Relaxed structures: ScB2

Films of ScB2 were cut with (11-20) or (10-11) faces. Each has the bulk's composition, and bare surfaces. The in-plane lattice was held at the bulk's, and all atoms relaxed.

The (10-11) surface of ScB2 (P6/mmm), 10.7 Å film, relaxed in PBEsol (GPAW):
15
Lattice="3.1251 0 0 -1.5625 4.4086 0 0 0 22.2578" pbc="T T F"
B 0 3.555 6.721
Sc 1.563 1.668 6.803
B 1.563 4.122 7.198
B 0 0.891 8.622
Sc 0 3.334 9.029
B 1.563 1.412 9.333
B 1.563 2.508 10.773
Sc 0 0.576 11.129
B 0 3.052 11.485
B 0 4.147 12.925
Sc 1.563 2.226 13.229
B 0 0.26 13.636
B 0 1.438 15.06
B 1.563 2.005 15.537
Sc 0 3.892 15.455
